Relaxed structures: Pd3Sn

One point defect at a time was put into Pd3Sn: Pd vacancy; Sn-on-Pd antisite; Sn interstitial. The perfect cell has 32 atoms. Its lattice was held, and the atoms relaxed.

A neutral Pd vacancy in Pd3Sn (Pm-3m), 32-atom cell, relaxed in PBE (VASP):
{"group": "P4/mmm", "cell": {"a": 8.078, "c": 8.078}, "sites": [["Pd", "1b", 0, 0, 0.5], ["Pd", "1c", 0.5, 0.5, 0], ["Pd", "1d", 0.5, 0.5, 0.5], ["Pd", "2e", 0, 0.5, 0.5], ["Pd", "2f", 0, 0.5, 0], ["Pd", "8s", 0, 0.2482, 0.245], ["Pd", "8t", 0.2498, 0.5, 0.25], ["Sn", "4j", 0.2477, 0.2477, 0], ["Sn", "4k", 0.2492, 0.2492, 0.5]]}

A neutral Sn-on-Pd antisite in Pd3Sn (Pm-3m), 32-atom cell, relaxed in PBE (VASP):
{"group": "P4/mmm", "cell": {"a": 8.078, "c": 8.078}, "sites": [["Pd", "1b", 0, 0, 0.5], ["Pd", "1c", 0.5, 0.5, 0], ["Pd", "1d", 0.5, 0.5, 0.5], ["Pd", "2e", 0, 0.5, 0.5], ["Pd", "2f", 0, 0.5, 0], ["Pd", "8s", 0, 0.2489, 0.2422], ["Pd", "8t", 0.2489, 0.5, 0.2559], ["Sn", "1a", 0, 0, 0], ["Sn", "4j", 0.2657, 0.2657, 0], ["Sn", "4k", 0.2474, 0.2474, 0.5]]}

A neutral Sn interstitial in Pd3Sn (Pm-3m), 32-atom cell, relaxed in PBE (VASP):
33
Lattice="8.0783 0 0 0 8.0783 0 0 0 8.0783" pbc="T T T"
Sn 4.058 4.188 0.049
Sn 8.066 4.188 0.042
Pd 6.081 6.059 0.008
Sn 4.058 7.93 0.049
Sn 8.066 7.93 0.042
Pd 7.675 2.02 1.567
Sn 2.021 2.02 2.082
Pd 6.059 4.079 2.081
Pd 2.019 4.478 2.08
Pd 4.189 6.059 2.06
Pd 7.929 6.059 2.101
Pd 2.019 7.639 2.08
Pd 6.059 8.039 2.081
Pd 4.445 2.02 2.595
Sn 4.051 4.187 4.119
Sn 8.06 4.188 4.113
Sn 4.051 7.93 4.119
Sn 8.06 7.93 4.113
Pd 6.593 2.02 4.168
Pd 2.04 6.059 4.249
Pd 6.036 6.059 4.153
Pd 1.505 2.02 4.505
Pd 4.106 2.02 5.586
Pd 6.058 0.051 6.12
Pd 6.058 3.988 6.12
Pd 2.019 4.079 6.12
Pd 4.091 6.059 6.142
Pd 8.025 6.059 6.097
Pd 2.019 8.039 6.12
Pd 8.011 2.02 6.655
Pd 2.533 2.02 7.735
Pd 1.999 6.059 7.989
Pd 5.525 2.02 8.073
